Relaxed structures: Zr2CN

In Zr2CN, every Zr atom was replaced by Ti or Hf. Each began in the structure of Zr2CN, and the atoms and the lattice relaxed within its symmetry.

Ti2CN (R-3m), held on the lattice of Zr2CN, relaxed in PBE (VASP):
{"group": "R-3m", "cell": {"a": 3.291, "c": 16.147}, "sites": [["C", "3a", 0, 0, 0], ["N", "3b", 0, 0, 0.5], ["Ti", "6c", 0, 0, 0.2522]]}
